Relaxed structures: TaRh

Films of TaRh with (100) faces were cut to different thicknesses. Each has the bulk's composition, and bare surfaces. Indices refer to the conventional cell of the ordered crystal (Pmma). The in-plane lattice was held at the bulk's, and all atoms relaxed.

TaRh (Pmma), relaxed in PBEsol+SOC (our DFT code):
{"group": "Pmma", "cell": {"a": 13.616, "b": 2.84, "c": 4.775}, "sites": [["Rh", "2f", 0.25, 0.5, 0.5442], ["Rh", "4j", 0.0822, 0.5, 0.1776], ["Ta", "2e", 0.25, 0, 0.0572], ["Ta", "4i", 0.0852, 0, 0.6765]]}

The (100) surface of TaRh (Pmma), 6.8 Å film, relaxed in r2SCAN (our DFT code):
6
Lattice="2.854 0 0 0 4.8015 0 0 0 17.5698" pbc="T T F"
Ta 0 3.186 6.527
Rh 1.427 0.779 6.566
Ta 0 0.4 8.785
Rh 1.427 2.742 8.785
Rh 1.427 0.779 11.004
Ta 0 3.186 11.043

The (100) surface of TaRh (Pmma), 6.8 Å film, relaxed in PBEsol (GPAW):
6
Lattice="2.8442 0 0 0 4.7852 0 0 0 17.5698" pbc="T T F"
Rh 1.422 0.812 6.565
Ta 0 3.216 6.583
Ta 0 0.314 8.785
Rh 1.422 2.665 8.785
Rh 1.422 0.812 11.005
Ta 0 3.216 10.987

The (100) surface of TaRh (Pmma), 6.8 Å film, relaxed in PBEsol+SOC (our DFT code):
6
Lattice="2.84 0 0 0 4.7751 0 0 0 17.5698" pbc="T T F"
Rh 1.42 0.801 6.576
Ta 0 3.196 6.569
Ta 0 0.335 8.785
Rh 1.42 2.681 8.785
Rh 1.42 0.801 10.994
Ta 0 3.196 11

The (100) surface of TaRh (Pmma), 13.6 Å film, relaxed in r2SCAN (our DFT code):
12
Lattice="2.854 0 0 0 4.8015 0 0 0 24.3781" pbc="T T F"
Ta 0 2.477 6.422
Rh 1.427 0.084 6.639
Rh 1.427 2.474 8.659
Ta 0 0.091 8.841
Rh 1.427 0.8 11.049
Ta 0 3.166 11.067
Ta 0 1.635 13.311
Rh 1.427 4.002 13.329
Ta 0 4.71 15.538
Rh 1.427 2.328 15.72
Rh 1.427 4.717 17.739
Ta 0 2.324 17.956

The (100) surface of TaRh (Pmma), 13.6 Å film, relaxed in PBEsol (GPAW):
12
Lattice="2.8442 0 0 0 4.7852 0 0 0 24.3781" pbc="T T F"
Ta 0 2.47 6.44
Rh 1.422 0.084 6.638
Rh 1.422 2.468 8.677
Ta 0 0.088 8.845
Rh 1.422 0.8 11.054
Ta 0 3.163 11.07
Ta 0 1.622 13.308
Rh 1.422 3.985 13.324
Ta 0 4.697 15.533
Rh 1.422 2.317 15.701
Rh 1.422 4.701 17.74
Ta 0 2.316 17.939

The (100) surface of TaRh (Pmma), 13.6 Å film, relaxed in PBEsol+SOC (our DFT code):
12
Lattice="2.84 0 0 0 4.7751 0 0 0 24.3781" pbc="T T F"
Ta 0 2.485 6.45
Rh 1.42 0.104 6.659
Rh 1.42 2.467 8.682
Ta 0 0.096 8.854
Rh 1.42 0.8 11.057
Ta 0 3.156 11.07
Ta 0 1.619 13.308
Rh 1.42 3.975 13.321
Ta 0 4.679 15.524
Rh 1.42 2.308 15.696
Rh 1.42 4.671 17.719
Ta 0 2.29 17.928

The (100) surface of TaRh (Pmma), 20.4 Å film, relaxed in r2SCAN (our DFT code):
18
Lattice="2.854 0 0 0 4.8015 0 0 0 31.1864" pbc="T T F"
Ta 0 2.72 6.415
Rh 1.427 0.328 6.626
Rh 1.427 2.68 8.646
Ta 0 0.307 8.829
Rh 1.427 1.009 11.041
Ta 0 3.381 11.041
Ta 0 1.778 13.319
Rh 1.427 4.17 13.312
Rh 1.427 2.397 15.593
Ta 0 4.737 15.593
Ta 0 1.778 17.867
Rh 1.427 4.17 17.874
Rh 1.427 1.009 20.146
Ta 0 3.381 20.146
Ta 0 0.307 22.358
Rh 1.427 2.68 22.54
Rh 1.427 0.328 24.561
Ta 0 2.72 24.771

The (100) surface of TaRh (Pmma), 20.4 Å film, relaxed in PBEsol (GPAW):
18
Lattice="2.8442 0 0 0 4.7852 0 0 0 31.1864" pbc="T T F"
Ta 0 2.729 6.441
Rh 1.422 0.347 6.63
Rh 1.422 2.669 8.675
Ta 0 0.298 8.84
Rh 1.422 1 11.05
Ta 0 3.365 11.056
Ta 0 1.757 13.329
Rh 1.422 4.144 13.314
Rh 1.422 2.393 15.593
Ta 0 4.733 15.593
Ta 0 1.757 17.858
Rh 1.422 4.144 17.873
Rh 1.422 1 20.136
Ta 0 3.365 20.131
Ta 0 0.298 22.347
Rh 1.422 2.669 22.512
Rh 1.422 0.347 24.556
Ta 0 2.729 24.745

The (100) surface of TaRh (Pmma), 20.4 Å film, relaxed in PBEsol+SOC (our DFT code):
18
Lattice="2.84 0 0 0 4.7751 0 0 0 31.1864" pbc="T T F"
Ta 0 2.735 6.46
Rh 1.42 0.357 6.659
Rh 1.42 2.665 8.689
Ta 0 0.303 8.856
Rh 1.42 0.995 11.061
Ta 0 3.354 11.065
Ta 0 1.746 13.336
Rh 1.42 4.13 13.319
Rh 1.42 2.38 15.593
Ta 0 4.711 15.593
Ta 0 1.746 17.851
Rh 1.42 4.13 17.867
Rh 1.42 0.995 20.125
Ta 0 3.354 20.121
Ta 0 0.303 22.331
Rh 1.42 2.665 22.498
Rh 1.42 0.357 24.527
Ta 0 2.735 24.726
